Co2In2Cu (R3m)

Co2In2Cu was derived from Co2Ag2Cu (R3m; itself made from Ag by substitution) by replacing Ag by In.

How was it computed?
The geometry is from PBEsol (VASP, 500 eV cutoff) under symmetry constraints. Single-point runs followed with vdW-DF2 (VASP). Values from the machine-learned potential MACE-MPA-0 follow a separate relaxation.

Computing times, on virtual CPUs of a shared Intel Xeon server
Method | k-points | One run
PBEsol (VASP) | 16×16×16 | not given
vdW-DF2 (VASP) | 16×16×16 | not given
MACE-MPA-0 | n/a | under 1 s on 1 CPU
PBEsol+DMFT (w2dynamics) | 14×14×14 | 12 min on 8 CPUs
One run is the wall time to compute the 5-atom cell from scratch, at fixed geometry with those k-points, plus any analysis of its bands, orbitals and charges, which differs between methods. DMFT's k-points and times are for primitive cells, which can have fewer atoms, and one run covers its bands and all the iterations of its loop.

A machine-learned potential finds that this structure, once disturbed, distorts and gains at least 227 meV per atom. vdW-DF2 is the second nonlocal van der Waals functional, made for molecules. The density of states is a broadened average over interpolated bands, and can be 20% or more from the value at the Fermi level itself. The spins were started parallel, and another order may lie lower.

Where are the atoms?
Trigonal, R3m (No. 160, hexagonal axes), with a = 2.924 Å, c = 30.337 Å
Co 3a (0, 0, 0.8008), 3a (0, 0, 0.6026)
Cu 3a (0, 0, 0.9950)
In 3a (0, 0, 0.4004), 3a (0, 0, 0.2012)

What does the calculation predict?
Property | PBEsol | MACE-MPA-0 | vdW-DF2
Formation energy (eV/atom) | 0.388 | 0.398 | n/a
Spin moment per atom (μB) | 0.41 | n/a | 0.34
Volume per atom (Å³) | 14.98 | 15.79 | n/a
Bulk modulus (GPa) | n/a | 95 | n/a
Density of states at E_F (states/eV per atom) | 1.08 | n/a | 1.03

It has no band gap in PBEsol, and the states at the Fermi level are mainly Co d. In Quantum ESPRESSO, PBEsol gives a spin moment per atom of 0.46 μB. Dynamical mean-field theory (PBEsol+DMFT in w2dynamics; U = 7.3 eV and J = 0.88 eV on Co d) describes the paramagnet at 600 K. Such results depend on U and J. The paramagnet is a metal whose quasiparticles are damped, so its mass enhancement is rough. It has a mass enhancement of 3.1 and unscreened d moments of up to 1.2 μB.

What is known of its stability?
At 0 K, MACE-MPA-0 finds it unstable, with imaginary vibration in a supercell of 80 atoms (down to 107i cm⁻¹). In PBEsol it is unstable against its elements.